Relaxed structures: MgSc3Pd12

One point defect at a time was put into MgSc3Pd12: Sc vacancy (site 2 of 2); Pd vacancy (site 3 of 5); Pd vacancy (site 5 of 5). The perfect cell has 32 atoms. Its lattice was held, and the atoms relaxed.

MgSc3Pd12 (P4/mmm), relaxed in r2SCAN+D3(BJ):
{"group": "P4/mmm", "cell": {"a": 3.939, "c": 15.748}, "sites": [["Mg", "1b", 0, 0, 0.5], ["Pd", "1c", 0.5, 0.5, 0], ["Pd", "1d", 0.5, 0.5, 0.5], ["Pd", "2h", 0.5, 0.5, 0.2507], ["Pd", "4i", 0, 0.5, 0.1256], ["Pd", "4i", 0, 0.5, 0.3764], ["Sc", "1a", 0, 0, 0], ["Sc", "2g", 0, 0, 0.2525]]}

A neutral Sc vacancy (site 2 of 2) in MgSc3Pd12 (P4/mmm), 32-atom cell, relaxed in r2SCAN:
{"group": "I4mm", "cell": {"a": 5.607, "c": 31.706}, "sites": [["Mg", "2a", 0, 0, 0.2541], ["Mg", "2a", 0, 0, 0.7499], ["Pd", "4b", 0, 0.5, 0.1252], ["Pd", "4b", 0, 0.5, 0.2517], ["Pd", "4b", 0, 0.5, 0.3747], ["Pd", "4b", 0, 0.5, 0.4984], ["Pd", "8c", 0.2452, 0.2452, 0.814], ["Pd", "8c", 0.246, 0.246, 0.9352], ["Pd", "8c", 0.2492, 0.2492, 0.5619], ["Pd", "8c", 0.2492, 0.2492, 0.1888], ["Sc", "2a", 0, 0, 0.0002], ["Sc", "2a", 0, 0, 0.1257], ["Sc", "2a", 0, 0, 0.3735], ["Sc", "2a", 0, 0, 0.4959], ["Sc", "2a", 0, 0, 0.6266]]}

A neutral Sc vacancy (site 2 of 2) in MgSc3Pd12 (P4/mmm), 32-atom cell, relaxed in PBEsol:
{"group": "I4mm", "cell": {"a": 5.564, "c": 31.464}, "sites": [["Mg", "2a", 0, 0, 0.254], ["Mg", "2a", 0, 0, 0.7501], ["Pd", "4b", 0, 0.5, 0.1252], ["Pd", "4b", 0, 0.5, 0.2518], ["Pd", "4b", 0, 0.5, 0.3747], ["Pd", "4b", 0, 0.5, 0.4983], ["Pd", "8c", 0.2446, 0.2446, 0.8144], ["Pd", "8c", 0.2457, 0.2457, 0.9351], ["Pd", "8c", 0.2493, 0.2493, 0.5618], ["Pd", "8c", 0.2494, 0.2494, 0.1888], ["Sc", "2a", 0, 0, 0.1257], ["Sc", "2a", 0, 0, 0.3737], ["Sc", "2a", 0, 0, 0.496], ["Sc", "2a", 0, 0, 0.6263], ["Sc", "2a", 0, 0, 0.9999]]}

A neutral Sc vacancy (site 2 of 2) in MgSc3Pd12 (P4/mmm), 32-atom cell, relaxed in r2SCAN+D3(BJ):
{"group": "I4mm", "cell": {"a": 5.571, "c": 31.497}, "sites": [["Mg", "2a", 0, 0, 0.2541], ["Mg", "2a", 0, 0, 0.75], ["Pd", "4b", 0, 0.5, 0.1253], ["Pd", "4b", 0, 0.5, 0.2518], ["Pd", "4b", 0, 0.5, 0.3746], ["Pd", "4b", 0, 0.5, 0.4984], ["Pd", "8c", 0.2449, 0.2449, 0.814], ["Pd", "8c", 0.2456, 0.2456, 0.935], ["Pd", "8c", 0.2492, 0.2492, 0.5619], ["Pd", "8c", 0.2492, 0.2492, 0.189], ["Sc", "2a", 0, 0, 0.0001], ["Sc", "2a", 0, 0, 0.1257], ["Sc", "2a", 0, 0, 0.3735], ["Sc", "2a", 0, 0, 0.4959], ["Sc", "2a", 0, 0, 0.6266]]}

A neutral Pd vacancy (site 3 of 5) in MgSc3Pd12 (P4/mmm), 32-atom cell, relaxed in r2SCAN:
{"group": "I4mm", "cell": {"a": 5.607, "c": 31.706}, "sites": [["Mg", "4b", 0, 0.5, 0.2504], ["Pd", "2a", 0, 0, 0.1256], ["Pd", "2a", 0, 0, 0.2504], ["Pd", "2a", 0, 0, 0.499], ["Pd", "2a", 0, 0, 0.6246], ["Pd", "2a", 0, 0, 0.7516], ["Pd", "2a", 0, 0, 0.8747], ["Pd", "2a", 0, 0, 0.9989], ["Pd", "8c", 0.2461, 0.2461, 0.3135], ["Pd", "8c", 0.2475, 0.2475, 0.4359], ["Pd", "8c", 0.2488, 0.2488, 0.6883], ["Pd", "8c", 0.2493, 0.2493, 0.0622], ["Sc", "4b", 0, 0.5, 0.1264], ["Sc", "4b", 0, 0.5, 0.3739], ["Sc", "4b", 0, 0.5, 0.4997]]}

A neutral Pd vacancy (site 3 of 5) in MgSc3Pd12 (P4/mmm), 32-atom cell, relaxed in PBEsol:
{"group": "I4mm", "cell": {"a": 5.564, "c": 31.464}, "sites": [["Mg", "4b", 0, 0.5, 0.2504], ["Pd", "2a", 0, 0, 0.1257], ["Pd", "2a", 0, 0, 0.2503], ["Pd", "2a", 0, 0, 0.4992], ["Pd", "2a", 0, 0, 0.6247], ["Pd", "2a", 0, 0, 0.7514], ["Pd", "2a", 0, 0, 0.8746], ["Pd", "2a", 0, 0, 0.9991], ["Pd", "8c", 0.2464, 0.2464, 0.3133], ["Pd", "8c", 0.2478, 0.2478, 0.4361], ["Pd", "8c", 0.2488, 0.2488, 0.6882], ["Pd", "8c", 0.2493, 0.2493, 0.0624], ["Sc", "4b", 0, 0.5, 0.1261], ["Sc", "4b", 0, 0.5, 0.3741], ["Sc", "4b", 0, 0.5, 0.4997]]}

A neutral Pd vacancy (site 3 of 5) in MgSc3Pd12 (P4/mmm), 32-atom cell, relaxed in r2SCAN+D3(BJ):
{"group": "I4mm", "cell": {"a": 5.571, "c": 31.497}, "sites": [["Mg", "4b", 0, 0.5, 0.2505], ["Pd", "2a", 0, 0, 0.1257], ["Pd", "2a", 0, 0, 0.2504], ["Pd", "2a", 0, 0, 0.499], ["Pd", "2a", 0, 0, 0.6247], ["Pd", "2a", 0, 0, 0.7517], ["Pd", "2a", 0, 0, 0.8746], ["Pd", "2a", 0, 0, 0.9988], ["Pd", "8c", 0.2458, 0.2458, 0.3135], ["Pd", "8c", 0.2472, 0.2472, 0.4357], ["Pd", "8c", 0.2488, 0.2488, 0.6885], ["Pd", "8c", 0.2493, 0.2493, 0.0623], ["Sc", "4b", 0, 0.5, 0.1263], ["Sc", "4b", 0, 0.5, 0.3739], ["Sc", "4b", 0, 0.5, 0.4996]]}

A neutral Pd vacancy (site 5 of 5) in MgSc3Pd12 (P4/mmm), 32-atom cell, relaxed in r2SCAN:
31
Lattice="3.9646 3.9646 0 3.9646 -3.9646 0 3.9646 0 -15.8528" pbc="T T T"
Pd 5.942 -1.982 -15.832
Sc 7.929 0.004 -15.843
Pd 5.952 1.982 -15.832
Sc 7.929 3.961 -15.843
Pd 7.929 -1.982 -13.834
Pd 5.947 0 -13.822
Pd 9.912 0 -13.822
Pd 7.929 1.982 -13.826
Pd 5.958 -1.982 -11.838
Sc 3.965 0.039 -11.813
Sc 7.929 -0.039 -11.813
Pd 5.935 1.982 -11.838
Pd 5.947 0 -9.893
Pd 9.912 0 -9.893
Pd 7.929 1.982 -9.896
Pd 5.955 -1.982 -7.976
Mg 3.965 0.049 -7.971
Mg 7.929 -0.049 -7.971
Pd 5.939 1.982 -7.976
Pd 3.965 -1.982 -5.995
Pd 1.982 0 -6
Pd 5.947 0 -6
Pd 3.965 1.982 -5.982
Pd 5.938 -1.982 -3.986
Sc 3.965 -0.004 -4.016
Sc 7.929 0.004 -4.016
Pd 5.956 1.982 -3.986
Pd 3.965 -1.982 -1.975
Pd 1.982 0 -1.986
Pd 5.947 0 -1.986
Pd 3.965 1.982 -1.997

A neutral Pd vacancy (site 5 of 5) in MgSc3Pd12 (P4/mmm), 32-atom cell, relaxed in PBEsol:
31
Lattice="3.9344 3.9344 0 3.9344 -3.9344 0 3.9344 0 -15.7322" pbc="T T T"
Pd 5.898 -1.967 -15.713
Sc 7.869 0.004 -15.721
Pd 5.905 1.967 -15.713
Sc 7.869 3.931 -15.721
Pd 7.869 -1.967 -13.728
Pd 5.902 0 -13.718
Pd 9.836 0 -13.718
Pd 7.869 1.967 -13.727
Pd 5.899 -1.967 -11.751
Pd 5.904 1.967 -11.751
Sc 3.934 0.045 -11.725
Sc 7.869 -0.045 -11.725
Pd 5.902 0 -9.82
Pd 9.836 0 -9.82
Pd 7.869 1.967 -9.821
Pd 5.893 -1.967 -7.911
Mg 7.869 -0.06 -7.918
Mg 3.934 0.06 -7.918
Pd 5.91 1.967 -7.911
Pd 1.967 0 -5.952
Pd 5.902 0 -5.952
Pd 3.934 -1.967 -5.941
Pd 3.934 1.967 -5.936
Pd 5.895 -1.967 -3.956
Sc 3.934 -0.004 -3.977
Sc 7.869 0.004 -3.977
Pd 5.908 1.967 -3.956
Pd 3.934 -1.967 -1.963
Pd 1.967 0 -1.971
Pd 5.902 0 -1.971
Pd 3.934 1.967 -1.981

A neutral Pd vacancy (site 5 of 5) in MgSc3Pd12 (P4/mmm), 32-atom cell, relaxed in r2SCAN+D3(BJ):
31
Lattice="3.9394 3.9394 0 3.9394 -3.9394 0 3.9394 0 -15.7484" pbc="T T T"
Sc 7.879 0.004 -15.738
Pd 5.915 1.97 -15.728
Pd 9.842 1.97 -15.728
Sc 7.879 3.935 -15.738
Pd 7.879 -1.97 -13.743
Pd 5.909 0 -13.729
Pd 9.848 0 -13.729
Pd 7.879 1.97 -13.729
Pd 5.924 -1.97 -11.753
Pd 5.894 1.97 -11.753
Sc 3.939 0.042 -11.729
Sc 7.879 -0.042 -11.729
Pd 5.909 0 -9.823
Pd 9.848 0 -9.823
Pd 7.879 1.97 -9.823
Pd 5.929 -1.97 -7.929
Mg 3.939 0.048 -7.921
Mg 7.879 -0.048 -7.921
Pd 5.889 1.97 -7.929
Pd 3.939 -1.97 -5.968
Pd 1.97 0 -5.967
Pd 5.909 0 -5.967
Pd 3.939 1.97 -5.943
Pd 5.899 -1.97 -3.964
Sc 3.939 -0.005 -3.99
Sc 7.879 0.005 -3.99
Pd 5.919 1.97 -3.964
Pd 3.939 -1.97 -1.963
Pd 1.97 0 -1.975
Pd 5.909 0 -1.975
Pd 3.939 1.97 -1.987
